Relaxed structures: ZnSiPAs

The outermost plane of As on both faces of a (11-20) film of ZnSiPAs was replaced by Sb or Bi. The film has 16 atoms in its cell. They relaxed, at the in-plane lattice that an earlier step gave it.

A (11-20) film of ZnSiPAs, about 8 Å thick (on the ordered crystal's own axes), relaxed in PBE (GPAW):
16
Lattice="6.8406 -0.0018 0 -2.2194 6.3761 0 0 0 18.8435" pbc="T T F"
As 4.648 3.027 6.007
P -0.036 3.561 6.692
Zn 4.463 0.828 6.912
Si 0.349 5.71 7.232
Zn 3.505 3.416 8.182
P 0.961 0.342 8.506
Si 1.169 2.76 8.493
As 3.427 5.854 8.535
As 4.536 2.666 10.309
P -0.149 3.53 10.338
Si 0.059 5.948 10.35
Zn 4.615 0.228 10.661
Si 1.458 2.522 11.612
Zn 3.353 4.016 11.931
P 1.074 0.373 12.151
As 3.538 6.215 12.836

A (11-20) film of ZnSiPAs, about 8 Å thick (on the ordered crystal's own axes), with Sb for the outermost As, relaxed in PBE (GPAW):
16
Lattice="6.8406 -0.0018 0 -2.2194 6.3761 0 0 0 19.8293" pbc="T T F"
Sb 4.639 3.15 6.299
P 0.147 3.594 7.141
Zn 4.417 0.843 7.371
Si 0.318 5.77 7.605
Zn 3.479 3.348 8.713
P 0.943 0.283 9
Si 1.157 2.693 9.011
As 3.385 5.816 8.987
As 4.494 2.628 10.842
P -0.166 3.471 10.829
Si 0.047 5.881 10.818
Zn 4.588 0.16 11.116
Si 1.428 2.582 12.224
Zn 3.307 4.031 12.458
P 1.257 0.406 12.688
Sb 3.529 6.338 13.53

A (11-20) film of ZnSiPAs, about 8 Å thick (on the ordered crystal's own axes), with Bi for the outermost As, relaxed in PBE (GPAW):
16
Lattice="6.8406 -0.0018 0 -2.2194 6.3761 0 0 0 19.8293" pbc="T T F"
Bi 4.713 3.646 6.506
P 0.414 3.559 7.117
Si 0.031 5.826 7.06
Zn 4.107 0.972 7.586
As 3.528 5.687 8.61
P 1.074 0.148 8.962
Si 1.146 2.548 9.022
Zn 3.472 3.112 9.087
Zn 2.362 6.3 10.743
Si 0.036 5.736 10.807
P -0.036 3.336 10.867
As 4.638 2.499 11.22
Zn 2.998 4.16 12.244
P 1.524 0.371 12.713
Si 1.14 2.638 12.769
Bi 5.823 0.458 13.323
